Relaxed structures from a DFT study of Al on Cu's site in Cu2O (Pn-3m)

They can include metastable forms and reference structures, such as a clean host or a free molecule. Learned potentials proposed many of the starting structures, and made any amorphous part.

A periodic cell (AlCu35O18, charge +2), relaxed in r2SCAN:
54
Lattice="0 -4.2466 -8.4931 -8.4931 0 4.2466 -4.2466 8.4931 0" pbc="T T T"
O -3.172 1.059 -7.433
Cu -6.405 4.293 -6.482
Cu -4.363 -2.105 -6.355
Cu -6.385 0.042 -6.357
Cu -2.093 0.015 -6.364
Cu -4.253 2.128 -6.391
O -5.331 3.256 -5.41
O -1.003 -1.064 -5.339
O -5.37 -1.028 -5.252
O -9.546 3.196 -5.318
Cu -6.422 -2.169 -4.255
Cu -6.34 2.186 -4.286
Cu -4.259 4.255 -4.285
Cu -2.068 -2.096 -4.248
Cu -4.256 -0.005 -4.198
Cu -8.477 0.069 -4.2
Cu -10.564 2.091 -4.249
Cu -2.132 2.108 -4.229
Cu -8.489 4.264 -4.242
O -7.53 -3.359 -3.31
O -7.377 1.136 -3.181
O -7.368 5.305 -3.21
O -3.159 1.034 -3.14
Cu -6.372 -0.017 -2.164
Cu -10.653 4.158 -2.174
Cu -8.463 6.344 -2.163
Cu -8.413 -2.155 -2.12
Cu -2.06 -0.047 -2.125
Cu -8.479 2.144 -2.103
Cu -4.256 2.103 -2.112
Cu -6.339 4.234 -2.118
Cu -4.163 6.4 -2.086
O -5.344 -1.135 -1.127
O -9.573 3.181 -1.043
O -5.319 3.152 -1.031
O -5.131 7.522 -0.951
Cu -8.5 0.015 0.026
Cu -4.342 -0.037 -0.047
Cu -2.207 2.137 0.027
Cu -4.254 4.239 0.01
Cu -8.496 4.267 -0.016
Cu -10.643 6.31 -0.047
Cu -6.294 6.386 0.005
Al -0.466 0.385 0.068
Cu -6.415 2.145 0.066
O -3.338 1.078 1.036
O -7.417 5.339 1.027
O -7.497 1.095 1.143
O -11.692 5.283 1.06
Cu -6.364 0.021 2.122
Cu -10.618 4.261 2.15
Cu -8.492 6.37 2.113
Cu -8.556 2.12 2.246
O -9.59 3.234 3.286

A periodic cell (AlCu35O18), relaxed in r2SCAN:
54
Lattice="0 -4.2466 -8.4931 -8.4931 0 4.2466 -4.2466 8.4931 0" pbc="T T T"
O -3.16 1.059 -7.393
Cu -2.085 -0.02 -6.357
Cu -6.452 4.292 -6.409
Cu -4.462 -2.045 -6.289
Cu -6.448 0.083 -6.345
Cu -4.277 2.056 -6.314
O -0.968 -1.085 -5.347
O -9.567 3.191 -5.331
O -5.394 3.159 -5.343
O -5.455 -0.957 -5.195
Cu -2.041 -2.118 -4.265
Cu -10.546 2.052 -4.25
Cu -8.495 4.249 -4.261
Cu -4.296 4.203 -4.309
Cu -6.426 -2.208 -4.248
Cu -4.283 0.025 -4.175
Cu -8.54 0.081 -4.245
Cu -6.409 2.122 -4.222
Cu -2.132 2.089 -4.208
O -7.478 -3.441 -3.319
O -7.353 5.28 -3.236
O -7.427 1.042 -3.136
O -3.155 1.016 -3.112
Cu -10.585 4.113 -2.2
Cu -8.408 6.345 -2.179
Cu -4.124 6.388 -2.171
Cu -8.422 -2.22 -2.148
Cu -6.343 -0.042 -2.13
Cu -1.989 -0.035 -2.119
Cu -8.491 2.091 -2.068
Cu -4.228 2.096 -2.071
Cu -6.31 4.231 -2.14
O -5.221 -1.089 -1.122
O -9.552 3.157 -1.011
O -5.299 3.175 -1.025
O -5.035 7.469 -0.992
Cu -10.582 6.346 -0.118
Cu -8.505 0.025 0.023
Cu -4.351 0.054 0.035
Cu -4.231 4.247 0.031
Cu -8.477 4.268 -0.014
Cu -6.226 6.406 0.009
Al -0.499 0.351 0.101
Cu -6.407 2.156 0.05
Cu -2.235 2.198 0.051
O -11.693 5.31 0.908
O -7.415 5.385 0.988
O -7.5 1.119 1.119
O -3.403 1.169 1.149
Cu -6.334 0.037 2.066
Cu -10.667 4.338 2.076
Cu -8.485 6.422 2.074
Cu -8.59 2.192 2.169
O -9.655 3.318 3.197

A periodic cell (AlCu35O18, charge +1, atomic moments summing to 0.9 μB), relaxed in r2SCAN:
54
Lattice="0 -4.2466 -8.4931 -8.4931 0 4.2466 -4.2466 8.4931 0" pbc="T T T"
O -3.166 1.053 -7.414
Cu -6.439 4.299 -6.453
Cu -2.088 -0.004 -6.359
Cu -6.405 0.058 -6.358
Cu -4.406 -2.079 -6.331
Cu -4.26 2.084 -6.347
O -5.353 3.225 -5.395
O -0.987 -1.066 -5.331
O -9.558 3.194 -5.322
O -5.405 -1 -5.23
Cu -6.367 2.177 -4.268
Cu -4.275 4.241 -4.3
Cu -8.492 4.26 -4.254
Cu -6.427 -2.181 -4.248
Cu -2.061 -2.097 -4.249
Cu -4.268 0.011 -4.194
Cu -8.501 0.092 -4.22
Cu -10.556 2.074 -4.245
Cu -2.138 2.1 -4.221
O -7.509 -3.387 -3.307
O -7.392 1.117 -3.166
O -7.372 5.303 -3.221
O -3.161 1.026 -3.13
Cu -6.368 -0.017 -2.15
Cu -10.636 4.141 -2.177
Cu -8.453 6.35 -2.169
Cu -8.403 -2.172 -2.113
Cu -2.042 -0.053 -2.123
Cu -8.486 2.138 -2.095
Cu -4.25 2.104 -2.102
Cu -6.34 4.239 -2.126
Cu -4.151 6.4 -2.103
O -5.315 -1.121 -1.126
O -9.571 3.175 -1.028
O -5.314 3.168 -1.036
O -5.097 7.506 -0.956
Cu -10.636 6.326 -0.068
Cu -8.502 0.027 0.032
Cu -4.366 -0.002 -0.015
Cu -6.415 2.151 0.046
Cu -2.23 2.177 0.035
Cu -4.245 4.243 0.016
Cu -8.492 4.266 -0.012
Cu -6.272 6.397 0.006
Al -0.483 0.404 0.068
O -11.707 5.298 1.011
O -7.418 5.358 1.011
O -7.493 1.113 1.133
O -3.383 1.116 1.073
Cu -6.351 0.031 2.1
Cu -10.643 4.301 2.125
Cu -8.491 6.395 2.095
Cu -8.563 2.164 2.212
O -9.613 3.287 3.248

A periodic cell (AlCu35O18, charge +2), relaxed in r2SCAN:
54
Lattice="0 -4.2466 -8.4931 -8.4931 0 4.2466 -4.2466 8.4931 0" pbc="T T T"
Al -0.066 -4.205 -8.466
O -3.215 1.085 -7.484
Cu -4.244 2.223 -6.476
Cu -6.27 4.249 -6.496
Cu -4.216 -2.127 -6.417
Cu -2.15 0.048 -6.39
O -1.081 -1.045 -5.363
O -5.284 -1.074 -5.347
O -9.544 3.237 -5.265
O -5.266 3.24 -5.343
Cu -6.339 -2.126 -4.261
Cu -4.241 -0.013 -4.263
Cu -6.333 2.166 -4.287
Cu -2.097 -2.083 -4.237
Cu -8.445 0.016 -4.229
Cu -10.692 2.236 -4.241
Cu -8.476 4.293 -4.192
Cu -4.21 4.263 -4.232
O -7.46 -3.238 -3.244
O -7.4 1.125 -3.207
O -3.188 1.058 -3.198
O -7.37 5.336 -3.159
Cu -6.388 0 -2.164
Cu -8.479 -2.113 -2.139
Cu -2.131 -0.015 -2.137
Cu -8.467 2.138 -2.107
Cu -4.263 2.11 -2.14
Cu -6.342 4.245 -2.09
Cu -10.595 4.251 -2.116
Cu -8.489 6.368 -2.127
Cu -4.239 6.359 -2.111
O -5.363 -1.093 -1.098
O -5.326 3.128 -1.041
O -9.542 3.185 -1.045
O -5.259 7.476 -1.011
Cu -4.263 -0.047 -0.064
Cu -8.518 -0.015 -0.019
Cu -2.031 1.999 -0.005
Cu -10.612 2.121 0
Cu -6.395 2.088 0.04
Cu -4.281 4.234 -0.017
Cu -8.491 4.259 0.017
Cu -10.632 6.324 -0.017
Cu -6.388 6.367 0.005
O -3.198 1.01 1.011
O -7.47 1.017 1.093
O -11.643 5.286 1.112
O -7.45 5.326 1.096
Cu -10.577 4.2 2.149
Cu -6.367 4.25 2.121
Cu -6.454 0.003 2.231
Cu -8.493 2.025 2.233
Cu -8.523 6.376 2.165
O -9.517 3.164 3.246

A periodic cell (AlCu35O18, charge +1, atomic moments summing to 0.9 μB), relaxed in r2SCAN:
54
Lattice="0 -4.2466 -8.4931 -8.4931 0 4.2466 -4.2466 8.4931 0" pbc="T T T"
O -3.141 1.143 -7.442
Cu -4.236 -2.099 -6.375
Cu -2.13 0.019 -6.39
Cu -6.36 -0.025 -6.327
Cu -4.246 2.089 -6.311
Cu -6.437 4.256 -6.34
O -9.544 3.272 -5.374
O -5.315 -1.102 -5.259
O -1.107 -1.083 -5.327
O -5.335 3.19 -5.315
Cu -8.512 0.056 -4.28
Cu -2.131 2.118 -4.256
Cu -10.579 2.196 -4.285
Cu -4.289 4.281 -4.256
Cu -6.384 -2.152 -4.165
Cu -2.156 -2.105 -4.214
Cu -4.236 -0.026 -4.222
Cu -6.39 2.141 -4.236
Cu -8.494 4.293 -4.246
O -7.605 -3.321 -3.26
O -3.14 1.021 -3.172
O -7.453 1.079 -3.179
O -7.455 5.334 -3.133
Cu -4.186 2.143 -2.159
Cu -8.586 -2.198 -2.138
Cu -4.286 -2.099 -2.094
Cu -6.388 0.007 -2.133
Cu -8.519 2.151 -2.128
Cu -10.718 4.208 -2.14
Cu -6.336 4.297 -2.111
Cu -2.136 -0.023 -2.023
Cu -4.299 6.413 -2.022
O -9.594 3.215 -1.076
O -5.213 3.249 -1.107
O -5.344 -1.038 -1.035
O -5.256 7.522 -0.821
Cu -8.516 0.034 -0.102
Cu -6.316 2.179 -0.106
Cu -2.097 2.166 -0.052
Cu -4.241 0.021 -0.003
Cu -8.525 4.242 0.01
Cu -4.197 4.315 -0.007
Cu -10.686 6.404 0
Cu -6.367 6.394 0.146
O -7.427 1.131 0.895
O -3.164 1.109 1.033
O -7.449 5.256 1.103
O -11.775 5.385 1.072
Cu -8.491 2.177 2.034
Cu -6.425 0.068 2.066
Cu -10.661 4.321 2.085
Cu -8.492 6.384 2.122
O -9.561 3.262 3.112
Al -8.339 0.32 3.744

A periodic cell (AlCu35O18), relaxed in r2SCAN:
54
Lattice="0 -4.2466 -8.4931 -8.4931 0 4.2466 -4.2466 8.4931 0" pbc="T T T"
Al -4.455 3.971 -7.947
O -3.165 1.005 -7.317
Cu -4.293 -2.095 -6.352
Cu -2.074 -0.09 -6.328
Cu -6.359 4.201 -6.254
Cu -4.264 2.081 -6.22
O -0.951 -1.145 -5.311
O -5.308 -0.937 -5.34
O -9.594 3.132 -5.31
O -5.391 3.079 -5.059
Cu -6.382 -2.116 -4.427
Cu -2.065 -2.163 -4.26
Cu -8.527 4.224 -4.271
Cu -8.592 -0.072 -4.245
Cu -4.224 0.057 -4.239
Cu -10.614 2.043 -4.205
Cu -2.147 2.157 -4.22
Cu -6.491 2.049 -4.051
Cu -4.284 4.206 -4.124
O -7.473 -3.255 -3.479
O -7.429 5.289 -3.236
O -7.588 0.945 -3.088
O -3.16 1.063 -3.131
Cu -8.468 -2.183 -2.255
Cu -10.629 4.25 -2.265
Cu -4.207 -2.129 -2.164
Cu -6.407 -0.058 -2.11
Cu -1.997 0.081 -2.099
Cu -8.601 2.081 -2.055
Cu -4.233 2.136 -2.081
Cu -6.376 4.273 -2.119
Cu -4.139 6.489 -2.139
O -5.25 -1.062 -1.103
O -9.63 3.246 -1.07
O -5.295 3.236 -1.051
O -5.096 7.608 -1.004
Cu -10.576 6.374 -0.05
Cu -6.319 6.418 -0.098
Cu -8.47 -0.001 0.009
Cu -4.258 0.009 0.03
Cu -2.22 2.124 0.047
Cu -6.357 2.157 -0.01
Cu -8.517 4.293 -0.044
Cu -4.217 4.231 0.062
O -11.659 5.355 1.028
O -7.428 5.377 0.972
O -7.411 1.093 1.053
O -3.226 1.03 1.162
Cu -8.512 2.198 2.036
Cu -6.282 0.017 2.051
Cu -10.646 4.266 2.115
Cu -6.393 4.321 2.067
Cu -8.501 6.366 2.101
O -9.64 3.13 3.157

A periodic cell (AlCu79O40, charge +2), relaxed in r2SCAN:
120
Lattice="4.2466 8.4931 8.4931 8.4931 -4.2466 8.4931 4.2466 8.4931 -8.4931" pbc="T T T"
Cu 6.377 6.36 -4.259
Cu 6.355 10.57 -4.279
O 5.282 5.302 -3.228
O 5.314 9.518 -3.193
Cu 6.331 4.224 -2.168
Cu 4.241 6.377 -2.16
Cu 2.136 4.272 -2.119
Cu 8.496 6.327 -2.121
Cu 6.395 8.463 -2.137
Cu 8.515 10.613 -2.128
Cu 6.42 12.729 -2.104
O 7.461 7.415 -1.058
O 3.131 3.167 -1.03
O 7.471 11.665 -1.038
Cu 2.1 2.019 -0.026
Cu 4.221 4.235 0.001
Cu 8.374 4.232 -0.031
Al 12.24 4.683 0.041
Cu 6.367 6.365 -0.012
Cu 10.508 6.441 0.009
Cu 8.508 8.486 0.011
Cu 6.377 10.618 0.011
Cu 10.627 10.6 0.019
Cu 8.515 12.749 0.018
O 0.954 0.859 0.912
O 5.303 5.298 1.042
O 9.421 5.333 1.017
O 5.319 0.999 1.056
O 9.565 9.538 1.09
O 5.29 9.571 1.064
O 9.564 13.819 1.089
Cu 2.09 -0.1 2.047
Cu 10.581 4.302 2.016
Cu 4.253 2.067 2.101
Cu 8.501 2.108 2.074
Cu 2.14 4.205 2.117
Cu 6.381 4.235 2.085
Cu 12.816 6.299 2.117
Cu 4.272 6.363 2.134
Cu 8.416 6.395 2.148
Cu 6.345 8.524 2.148
Cu 10.657 8.499 2.147
Cu 8.473 10.587 2.147
Cu 10.62 12.739 2.147
Cu 8.47 14.859 2.138
O 7.457 3.18 3.142
O 11.636 3.261 3.103
O 11.763 7.414 3.148
O 3.184 -1.065 3.169
O 3.189 3.123 3.162
O 7.391 7.469 3.234
O 7.377 11.649 3.186
O 11.684 11.667 3.195
Cu 4.245 -0.005 4.231
Cu 6.396 2.122 4.216
Cu 10.607 2.162 4.184
Cu 4.243 4.199 4.23
Cu 8.494 4.25 4.219
Cu 12.725 4.254 4.219
Cu 10.663 6.396 4.224
Cu 12.786 8.491 4.25
Cu 8.452 12.725 4.223
Cu 8.507 0.008 4.254
Cu 6.344 6.359 4.267
Cu 8.475 8.526 4.278
Cu 6.311 10.642 4.307
Cu 10.612 10.612 4.254
Cu 12.754 12.713 4.268
O 9.581 5.318 5.247
O 5.312 1.072 5.271
O 9.59 1.083 5.28
O 5.293 5.261 5.309
O 13.86 9.543 5.322
O 9.554 9.569 5.339
O 5.242 9.592 5.401
O 13.835 13.722 5.371
Cu 10.625 4.251 6.328
Cu 8.517 6.365 6.327
Cu 6.333 0.02 6.372
Cu 8.521 2.125 6.359
Cu 6.384 4.215 6.368
Cu 12.754 6.344 6.364
Cu 4.358 6.382 6.434
Cu 6.386 8.5 6.353
Cu 10.633 8.479 6.359
Cu 8.463 10.614 6.395
Cu 12.76 10.592 6.355
Cu 14.942 12.646 6.379
Cu 8.424 -2.118 6.489
O 7.446 3.155 7.439
O 11.688 3.2 7.4
O 7.431 7.401 7.395
O 11.69 7.41 7.42
O 11.634 11.628 7.373
O 7.39 -0.98 7.507
O 16.137 11.762 7.569
Cu 8.506 0.07 8.532
Cu 10.656 2.135 8.49
Cu 8.502 4.233 8.495
Cu 12.74 4.255 8.481
Cu 6.439 6.295 8.482
Cu 10.627 6.356 8.49
Cu 8.483 8.456 8.482
Cu 12.752 8.485 8.47
Cu 10.595 10.56 8.458
Cu 14.962 10.613 8.488
O 13.83 9.568 9.496
O 9.612 1.082 9.583
O 9.57 5.291 9.557
Cu 8.528 2.131 10.638
Cu 10.642 4.241 10.623
Cu 8.503 6.345 10.625
Cu 12.73 6.368 10.65
Cu 10.622 8.452 10.645
Cu 14.847 8.481 10.59
O 11.715 3.19 11.694
O 11.669 7.406 11.744
Cu 10.66 2.139 12.767
Cu 12.74 4.259 12.78
Cu 10.598 6.325 12.777

A periodic cell (AlCu79O40), relaxed in r2SCAN:
120
Lattice="4.2466 8.4931 8.4931 8.4931 -4.2466 8.4931 4.2466 8.4931 -8.4931" pbc="T T T"
Cu 6.299 10.564 -4.3
Cu 6.325 6.342 -4.228
O 5.242 5.301 -3.167
O 5.259 9.521 -3.203
Cu 6.335 4.249 -2.128
Cu 4.186 6.387 -2.125
Cu 8.489 6.361 -2.091
Cu 6.35 8.491 -2.138
Cu 8.436 10.673 -2.148
O 7.43 7.465 -1.062
O 3.091 3.192 -1.03
O 7.431 11.733 -1.036
Cu 2.083 2.007 -0.039
Cu 4.16 4.274 0.005
Cu 8.325 4.335 0.042
Cu 6.327 6.422 -0.01
Cu 10.502 6.433 0.029
Cu 8.472 8.523 0.025
Cu 10.57 10.643 0.04
Cu 6.337 10.677 -0.007
Cu 8.517 12.765 0.031
Al 12.217 4.614 0.092
O 0.997 0.812 0.9
O 5.297 1.056 1.021
O 5.246 5.346 1.03
O 5.237 9.622 1.016
O 9.298 5.436 1.133
O 9.523 9.569 1.114
O 9.564 13.831 1.103
Cu 2.116 -0.146 2.026
Cu 10.542 4.322 2.037
Cu 4.198 2.095 2.065
Cu 8.486 2.166 2.061
Cu 6.336 4.293 2.087
Cu 12.784 6.275 2.079
Cu 4.21 6.396 2.124
Cu 10.627 8.496 2.127
Cu 6.284 8.61 2.135
Cu 8.443 10.644 2.148
Cu 10.611 12.741 2.146
Cu 8.272 6.486 2.201
Cu 8.449 14.819 2.198
O 3.116 3.127 3.133
O 7.418 3.216 3.13
O 11.587 3.216 3.147
O 11.747 7.42 3.121
O 3.158 -1.123 3.19
O 7.346 11.707 3.179
O 11.688 11.692 3.2
O 7.307 7.609 3.283
Cu 4.186 -0.001 4.214
Cu 8.421 0.029 4.248
Cu 6.338 2.164 4.18
Cu 10.548 2.154 4.228
Cu 4.193 4.198 4.173
Cu 12.668 4.227 4.237
Cu 8.469 4.281 4.201
Cu 10.643 6.41 4.192
Cu 12.755 8.496 4.222
Cu 8.415 12.756 4.248
Cu 6.307 6.411 4.255
Cu 8.443 8.608 4.319
Cu 6.284 10.675 4.276
Cu 10.613 10.66 4.273
Cu 12.75 12.736 4.283
O 5.204 1.152 5.213
O 5.293 5.226 5.229
O 9.552 5.354 5.231
O 9.501 1.084 5.298
O 13.804 9.565 5.297
O 5.24 9.637 5.388
O 9.559 9.627 5.364
O 13.813 13.757 5.383
Cu 6.269 0.148 6.319
Cu 6.362 4.224 6.341
Cu 10.58 4.288 6.326
Cu 8.498 6.393 6.322
Cu 12.72 6.373 6.345
Cu 6.403 8.52 6.298
Cu 8.375 -2.038 6.43
Cu 10.545 0.021 6.385
Cu 8.439 2.149 6.361
Cu 4.394 6.348 6.377
Cu 10.619 8.527 6.384
Cu 14.862 8.526 6.378
Cu 12.759 10.645 6.355
Cu 8.454 10.665 6.412
Cu 14.993 12.711 6.368
O 7.282 -0.897 7.418
O 11.618 3.222 7.411
O 7.413 7.42 7.389
O 11.691 7.453 7.42
O 11.674 11.688 7.407
O 7.398 3.199 7.461
O 16.205 11.727 7.497
Cu 8.409 0.106 8.458
Cu 10.587 2.15 8.492
Cu 8.488 4.268 8.483
Cu 12.694 4.28 8.46
Cu 6.436 6.303 8.486
Cu 10.619 6.393 8.474
Cu 8.47 8.481 8.463
Cu 12.756 8.541 8.457
Cu 10.621 10.618 8.475
Cu 15.008 10.664 8.498
O 9.532 1.072 9.546
O 9.574 5.314 9.535
O 13.824 9.636 9.48
Cu 10.56 -0.044 10.574
Cu 8.485 2.125 10.629
Cu 10.622 4.26 10.621
Cu 8.489 6.337 10.613
Cu 12.679 6.411 10.612
Cu 10.58 8.495 10.609
Cu 14.824 8.551 10.587
O 11.685 3.223 11.711
O 11.607 7.433 11.705
Cu 10.624 2.156 12.762
Cu 12.721 4.296 12.793
Cu 10.564 6.356 12.774

A periodic cell (AlCu79O40, charge +1, atomic moments summing to 0.9 μB), relaxed in r2SCAN:
120
Lattice="4.2466 8.4931 8.4931 8.4931 -4.2466 8.4931 4.2466 8.4931 -8.4931" pbc="T T T"
Cu 6.329 10.581 -4.275
Cu 6.353 6.351 -4.244
O 5.267 5.302 -3.195
O 5.276 9.526 -3.202
Cu 6.335 4.238 -2.14
Cu 8.49 6.345 -2.117
Cu 4.214 6.376 -2.138
Cu 6.357 8.479 -2.14
Cu 8.47 10.634 -2.136
Cu 6.389 12.751 -2.116
O 7.432 7.432 -1.071
O 3.097 3.192 -1.014
O 7.44 11.695 -1.045
Cu 2.075 2.027 -0.018
Cu 4.2 4.246 0.017
Cu 8.376 4.26 -0.012
Cu 6.343 6.382 -0.017
Cu 10.507 6.432 0.015
Cu 8.477 8.497 0.007
Cu 6.361 10.634 -0.001
Cu 10.6 10.613 0.025
Cu 8.513 12.741 0.018
Al 12.243 4.652 0.058
O 0.981 0.831 0.922
O 5.284 5.315 1.049
O 5.273 9.585 1.046
O 5.291 1.039 1.057
O 9.374 5.362 1.063
O 9.54 9.542 1.09
O 9.576 13.799 1.084
Cu 2.101 -0.132 2.048
Cu 10.559 4.299 2.034
Cu 4.221 2.096 2.109
Cu 8.496 2.129 2.078
Cu 6.346 4.245 2.107
Cu 12.825 6.289 2.123
Cu 4.241 6.379 2.129
Cu 6.318 8.542 2.137
Cu 10.626 8.487 2.141
Cu 8.463 10.605 2.143
Cu 10.622 12.721 2.149
Cu 8.375 6.427 2.167
Cu 8.479 14.824 2.151
O 7.437 3.186 3.149
O 11.634 3.228 3.106
O 11.74 7.406 3.137
O 3.18 -1.096 3.184
O 3.158 3.148 3.175
O 7.366 7.515 3.244
O 7.375 11.669 3.184
O 11.679 11.668 3.222
Cu 4.22 -0.004 4.23
Cu 8.48 0.019 4.239
Cu 6.366 2.139 4.217
Cu 10.596 2.157 4.193
Cu 4.227 4.219 4.227
Cu 12.707 4.242 4.209
Cu 8.481 4.257 4.22
Cu 10.64 6.395 4.215
Cu 12.752 8.485 4.237
Cu 8.448 12.732 4.238
Cu 6.345 6.377 4.265
Cu 8.463 8.548 4.29
Cu 6.314 10.646 4.293
Cu 10.591 10.628 4.275
Cu 12.756 12.723 4.276
O 5.265 1.098 5.26
O 9.556 1.09 5.277
O 5.306 5.26 5.292
O 9.561 5.327 5.253
O 13.819 9.548 5.304
O 5.251 9.602 5.387
O 9.525 9.597 5.359
O 13.829 13.751 5.364
Cu 6.317 0.064 6.348
Cu 10.605 4.262 6.335
Cu 8.506 6.377 6.336
Cu 12.726 6.368 6.348
Cu 6.399 8.51 6.336
Cu 10.579 0.026 6.379
Cu 8.491 2.141 6.353
Cu 6.38 4.22 6.369
Cu 4.366 6.379 6.407
Cu 10.601 8.512 6.381
Cu 8.423 10.637 6.403
Cu 12.75 10.606 6.357
Cu 14.949 12.665 6.363
Cu 8.415 -2.086 6.453
O 11.656 3.203 7.412
O 7.425 7.415 7.406
O 11.682 7.443 7.416
O 11.646 11.645 7.393
O 7.355 -0.95 7.466
O 7.431 3.169 7.454
O 16.151 11.743 7.537
Cu 8.47 0.075 8.505
Cu 10.615 2.143 8.497
Cu 8.503 4.242 8.497
Cu 12.723 4.261 8.474
Cu 6.443 6.295 8.489
Cu 10.628 6.375 8.482
Cu 8.479 8.473 8.483
Cu 12.748 8.51 8.47
Cu 10.594 10.598 8.483
Cu 14.967 10.634 8.491
O 9.579 5.302 9.547
O 13.827 9.591 9.498
O 9.568 1.081 9.577
Cu 10.594 -0.03 10.615
Cu 8.497 2.125 10.647
Cu 10.633 4.251 10.63
Cu 8.504 6.34 10.62
Cu 12.714 6.39 10.624
Cu 10.597 8.478 10.626
Cu 14.845 8.507 10.593
O 11.697 3.2 11.705
O 11.65 7.427 11.712
Cu 10.638 2.137 12.763
Cu 12.728 4.274 12.784
Cu 10.592 6.351 12.767

A periodic cell (AlCu79O40), relaxed in r2SCAN:
120
Lattice="4.2466 8.4931 8.4931 8.4931 -4.2466 8.4931 4.2466 8.4931 -8.4931" pbc="T T T"
Cu 6.391 10.616 -4.286
Cu 6.344 6.412 -4.228
O 5.337 9.592 -3.194
O 5.307 5.342 -3.145
Cu 6.395 4.274 -2.113
Cu 4.214 6.361 -2.06
Cu 8.485 6.387 -2.078
Cu 6.386 8.532 -2.119
Cu 8.499 10.636 -2.128
Cu 6.39 12.782 -2.1
O 3.267 3.243 -1.098
O 7.459 11.712 -1.059
O 7.403 7.452 -1.037
Cu 2.139 2.119 -0.179
Cu 4.282 4.283 0.026
Cu 6.352 6.389 0.037
Cu 6.387 10.634 -0.024
Cu 8.464 4.268 0.063
Cu 10.53 6.362 0.076
Cu 8.473 8.476 0.054
Cu 10.568 10.597 0.094
Cu 8.521 12.701 0.068
Al 12.528 4.002 0.549
O 1.022 1.012 0.778
O 5.292 1.061 0.998
O 5.329 9.564 1.029
O 5.329 5.314 1.128
O 9.515 5.274 1.181
O 9.542 9.491 1.156
O 9.548 13.744 1.175
Cu 2.119 0.005 1.976
Cu 12.746 6.338 1.98
Cu 4.242 2.115 2.075
Cu 8.525 2.114 2.103
Cu 6.372 8.529 2.133
Cu 6.403 4.238 2.168
Cu 10.676 4.201 2.232
Cu 4.252 6.38 2.166
Cu 8.438 6.357 2.188
Cu 10.644 8.423 2.175
Cu 8.492 10.619 2.167
Cu 10.636 12.688 2.201
Cu 8.465 14.871 2.244
O 3.199 3.181 3.146
O 3.119 -1.007 3.168
O 7.474 3.15 3.203
O 11.753 7.346 3.183
O 7.4 7.464 3.222
O 7.437 11.754 3.168
O 11.731 11.66 3.26
O 11.603 3.079 3.475
Cu 4.212 0.022 4.232
Cu 4.243 4.237 4.234
Cu 6.379 10.667 4.21
Cu 8.383 -0.051 4.256
Cu 6.376 2.11 4.251
Cu 8.515 4.224 4.279
Cu 10.671 6.321 4.268
Cu 6.355 6.376 4.274
Cu 4.273 8.514 4.267
Cu 8.495 8.497 4.272
Cu 12.77 8.45 4.253
Cu 10.657 10.593 4.295
Cu 12.77 12.743 4.32
Cu 8.492 12.788 4.267
Cu 12.7 4.195 4.419
Cu 10.496 2.058 4.486
O 5.293 1.059 5.303
O 5.286 5.296 5.316
O 9.557 5.313 5.336
O 9.594 9.517 5.333
O 5.347 9.6 5.297
O 13.804 9.553 5.311
O 9.359 0.97 5.427
O 13.819 13.82 5.376
Cu 8.473 -2.064 6.306
Cu 6.444 8.497 6.298
Cu 6.315 -0.019 6.398
Cu 10.569 -0.016 6.399
Cu 10.579 4.237 6.429
Cu 6.333 4.255 6.413
Cu 8.473 6.353 6.399
Cu 12.766 6.386 6.377
Cu 4.327 6.463 6.373
Cu 10.636 8.447 6.403
Cu 8.545 10.631 6.352
Cu 12.784 10.63 6.397
Cu 14.99 12.834 6.404
Cu 8.362 2.106 6.469
O 7.357 -1.122 7.449
O 11.712 11.701 7.436
O 7.351 3.209 7.534
O 11.634 3.172 7.502
O 7.367 7.383 7.452
O 11.691 7.392 7.476
O 16.151 11.875 7.496
Cu 14.929 10.673 8.403
Cu 8.422 -0.05 8.507
Cu 10.574 2.104 8.55
Cu 12.721 4.23 8.533
Cu 10.603 6.343 8.524
Cu 8.459 8.472 8.464
Cu 12.756 8.495 8.495
Cu 10.64 10.619 8.472
Cu 8.456 4.256 8.563
Cu 6.364 6.297 8.568
O 13.842 9.61 9.476
O 9.497 1.013 9.558
O 9.529 5.318 9.612
Cu 10.593 -0.027 10.597
Cu 8.459 6.402 10.649
Cu 12.736 6.367 10.571
Cu 10.587 8.486 10.562
Cu 14.865 8.542 10.574
Cu 8.489 2.075 10.671
Cu 10.609 4.255 10.655
O 11.629 7.396 11.616
O 11.686 3.204 11.713
Cu 10.599 6.367 12.745
Cu 10.632 2.136 12.772

A periodic cell (AlCu35O18), relaxed in r2SCAN:
54
Lattice="0 -4.2466 -8.4931 -8.4931 0 4.2466 -4.2466 8.4931 0" pbc="T T T"
Al -0.033 -4.232 -8.466
O -3.177 1.046 -7.432
Cu -4.26 -2.123 -6.383
Cu -2.123 -0.014 -6.373
Cu -4.242 2.127 -6.381
Cu -6.34 4.24 -6.4
O -1.063 -1.063 -5.304
O -5.297 -1.041 -5.322
O -9.531 3.195 -5.31
O -5.302 3.179 -5.294
Cu -8.505 0.028 -4.258
Cu -4.245 0.027 -4.267
Cu -10.638 2.155 -4.252
Cu -6.333 -2.118 -4.247
Cu -2.118 -2.11 -4.231
Cu -6.371 2.13 -4.238
Cu -2.122 2.12 -4.249
Cu -8.462 4.248 -4.248
Cu -4.238 4.23 -4.233
O -7.424 -3.204 -3.201
O -7.43 1.06 -3.189
O -3.197 1.078 -3.191
O -7.414 5.31 -3.175
Cu -8.49 -2.125 -2.116
Cu -4.24 -2.123 -2.127
Cu -6.379 -0.01 -2.135
Cu -2.145 0.002 -2.131
Cu -8.48 2.108 -2.114
Cu -4.251 2.135 -2.128
Cu -10.575 4.236 -2.128
Cu -6.353 4.253 -2.114
Cu -4.232 6.37 -2.135
O -5.314 -1.066 -1.079
O -9.534 3.165 -1.053
O -5.305 3.183 -1.055
O -5.288 7.451 -1.056
Cu -8.499 0.014 -0.012
Cu -4.277 0 0.002
Cu -6.367 2.115 -0.005
Cu -2.092 2.086 0.003
Cu -8.486 4.227 0.013
Cu -4.23 4.221 0.009
Cu -10.611 6.357 -0.022
Cu -6.39 6.374 -0.007
O -11.665 5.307 1.048
O -7.437 1.065 1.053
O -3.209 1.053 1.063
O -7.438 5.304 1.063
Cu -6.381 0.008 2.14
Cu -8.487 2.127 2.135
Cu -10.609 4.263 2.124
Cu -6.369 4.252 2.116
Cu -8.48 6.374 2.131
O -9.558 3.204 3.184
